Relaxed structures: AlGa3As4

One point defect at a time was put into AlGa3As4: Al vacancy; Ga-on-Al antisite; H interstitial. The perfect cell has 64 atoms. Its lattice was held, and the atoms relaxed.

AlGa3As4 (P-43m), relaxed in r2SCAN:
{"group": "P-43m", "cell": {"a": 5.67}, "sites": [["Al", "1b", 0.5, 0.5, 0.5], ["As", "4e", 0.2502, 0.2502, 0.7498], ["Ga", "3d", 0, 0, 0.5]]}

A neutral Al vacancy in AlGa3As4 (P-43m), 64-atom cell, relaxed in r2SCAN:
{"group": "P-43m", "cell": {"a": 11.34}, "sites": [["Al", "1b", 0.5, 0.5, 0.5], ["Al", "3c", 0, 0.5, 0.5], ["Al", "3d", 0, 0, 0.5], ["As", "4e", 0.115, 0.115, 0.885], ["As", "4e", 0.3749, 0.3749, 0.3749], ["As", "12i", 0.1246, 0.1246, 0.374], ["As", "12i", 0.125, 0.3743, 0.6257], ["Ga", "12i", 0.0024, 0.2456, 0.7544], ["Ga", "12i", 0.2494, 0.2494, 0.4999]]}

A neutral Al vacancy in AlGa3As4 (P-43m), 64-atom cell, relaxed in PBEsol:
{"group": "P-43m", "cell": {"a": 11.326}, "sites": [["Al", "1b", 0.5, 0.5, 0.5], ["Al", "3c", 0, 0.5, 0.5], ["Al", "3d", 0, 0, 0.5], ["As", "4e", 0.1103, 0.1103, 0.8897], ["As", "4e", 0.3747, 0.3747, 0.3747], ["As", "12i", 0.1246, 0.1246, 0.3735], ["As", "12i", 0.1248, 0.3736, 0.6264], ["Ga", "12i", 0.003, 0.2443, 0.7557], ["Ga", "12i", 0.2493, 0.2493, 0.5]]}

A neutral Ga-on-Al antisite in AlGa3As4 (P-43m), 64-atom cell, relaxed in r2SCAN:
{"group": "P-43m", "cell": {"a": 11.34}, "sites": [["Al", "1b", 0.5, 0.5, 0.5], ["Al", "3c", 0, 0.5, 0.5], ["Al", "3d", 0, 0, 0.5], ["As", "4e", 0.1249, 0.1249, 0.8751], ["As", "4e", 0.3751, 0.3751, 0.3751], ["As", "12i", 0.1249, 0.375, 0.625], ["As", "12i", 0.1249, 0.1249, 0.3751], ["Ga", "1a", 0, 0, 0], ["Ga", "12i", 0.0001, 0.2499, 0.2499], ["Ga", "12i", 0.25, 0.25, 0.5]]}

A neutral Ga-on-Al antisite in AlGa3As4 (P-43m), 64-atom cell, relaxed in PBEsol:
{"group": "P-43m", "cell": {"a": 11.326}, "sites": [["Al", "1b", 0.5, 0.5, 0.5], ["Al", "3c", 0, 0.5, 0.5], ["Al", "3d", 0, 0, 0.5], ["As", "4e", 0.1248, 0.1248, 0.8752], ["As", "4e", 0.375, 0.375, 0.375], ["As", "12i", 0.125, 0.3749, 0.6251], ["As", "12i", 0.125, 0.125, 0.375], ["Ga", "1a", 0, 0, 0], ["Ga", "12i", 0.0001, 0.2499, 0.2499], ["Ga", "12i", 0.25, 0.25, 0.5]]}

A neutral H interstitial in AlGa3As4 (P-43m), 64-atom cell, relaxed in r2SCAN:
65
Lattice="0 11.3399 0 -11.3399 0 0 0 0 11.3399" pbc="T T T"
As -9.908 1.412 1.393
As -4.245 1.421 1.389
As -7.075 4.245 1.393
As -1.402 4.243 1.393
As -9.906 7.078 1.393
As -4.275 7.097 1.356
As -7.084 9.922 1.389
As -1.42 9.951 1.356
Ga -2.902 5.635 2.732
Ga -11.298 8.579 2.732
Ga -2.83 0.006 2.803
Ga -11.337 2.81 2.813
Ga -5.658 2.829 2.814
Ga -8.473 5.674 2.813
Ga -5.669 8.507 2.803
Ga -8.492 11.335 2.814
As -1.654 7.331 3.977
As -7.073 1.41 4.226
As -1.405 1.401 4.232
As -9.854 4.191 4.209
As -4.238 4.244 4.236
As -7.064 7.081 4.232
As -9.908 9.915 4.236
As -4.273 9.95 4.214
H -0.735 6.412 4.888
Ga -5.671 0.008 5.649
Al -2.817 2.816 5.639
Al -8.479 8.494 5.639
Al -8.465 2.802 5.66
Ga -5.656 5.66 5.653
Al -2.901 8.577 5.675
Ga -11.323 11.333 5.653
Ga -11.065 5.401 5.909
As -9.904 1.406 7.069
As -4.236 1.413 7.061
As -7.069 4.241 7.069
As -1.42 4.191 7.119
As -9.855 7.096 7.119
As -4.238 7.078 7.066
As -7.076 9.913 7.061
As -1.401 9.914 7.066
Ga -11.316 2.793 8.519
Ga -5.65 2.824 8.485
Ga -8.456 5.652 8.519
Ga -2.82 5.673 8.499
Ga -11.336 8.497 8.499
Ga -5.657 8.5 8.483
Ga -8.488 11.326 8.485
Ga -2.824 11.334 8.483
As -7.076 1.413 9.899
As -1.416 1.406 9.909
As -9.903 4.24 9.908
As -4.24 4.246 9.901
As -7.069 7.092 9.909
As -1.404 7.08 9.912
As -9.909 9.916 9.901
As -4.244 9.921 9.894
Ga -11.324 0.009 11.303
Al -8.488 2.824 11.323
Al -2.825 2.831 11.317
Ga -11.322 5.659 11.318
Ga -5.672 5.66 11.303
Al -8.494 8.502 11.317
Al -2.829 8.506 11.306
Ga -5.66 11.337 11.315

A neutral H interstitial in AlGa3As4 (P-43m), 64-atom cell, relaxed in PBEsol:
65
Lattice="0 11.326 0 -11.326 0 0 0 0 11.326" pbc="T T T"
As -9.896 1.41 1.393
As -4.243 1.418 1.386
As -7.066 4.24 1.393
As -1.399 4.238 1.388
As -9.894 7.068 1.388
As -4.27 7.088 1.357
As -7.074 9.913 1.386
As -1.418 9.939 1.357
Ga -2.9 5.618 2.727
Ga -11.274 8.57 2.727
Ga -2.829 0.006 2.797
Ga -5.654 2.824 2.808
Ga -0.006 2.802 2.804
Ga -8.458 5.675 2.804
Ga -5.663 8.498 2.797
Ga -8.48 11.323 2.808
As -1.638 7.308 3.985
As -7.062 1.406 4.221
As -1.403 1.395 4.226
As -9.844 4.188 4.189
As -4.239 4.238 4.229
As -7.051 7.073 4.226
As -9.894 9.908 4.229
As -4.264 9.933 4.208
H -0.726 6.396 4.877
Ga -5.66 0.004 5.643
Al -2.818 2.808 5.625
Ga -5.651 5.653 5.644
Al -8.464 8.488 5.625
Ga -11.309 11.32 5.644
Al -8.455 2.799 5.652
Al -2.897 8.566 5.682
Ga -11.012 5.356 5.941
As -9.895 1.406 7.059
As -4.233 1.411 7.053
As -7.062 4.239 7.059
As -1.432 4.189 7.113
As -9.845 7.102 7.113
As -4.24 7.067 7.061
As -7.068 9.903 7.053
As -1.398 9.91 7.061
Ga -11.302 2.79 8.508
Ga -5.646 2.822 8.472
Ga -8.446 5.645 8.508
Ga -2.823 5.674 8.494
Ga -5.653 8.492 8.472
Ga -0.004 8.492 8.494
Ga -8.478 11.315 8.472
Ga -2.823 11.323 8.472
As -7.068 1.411 9.885
As -1.415 1.405 9.897
As -9.893 4.237 9.894
As -4.237 4.241 9.888
As -7.061 7.085 9.897
As -1.403 7.072 9.904
As -9.898 9.907 9.888
As -4.241 9.911 9.881
Ga -11.308 0.009 11.29
Al -8.478 2.822 11.308
Al -2.825 2.828 11.303
Ga -11.308 5.652 11.302
Ga -5.665 5.651 11.29
Al -8.485 8.494 11.303
Al -2.828 8.497 11.292
Ga -5.655 11.324 11.298
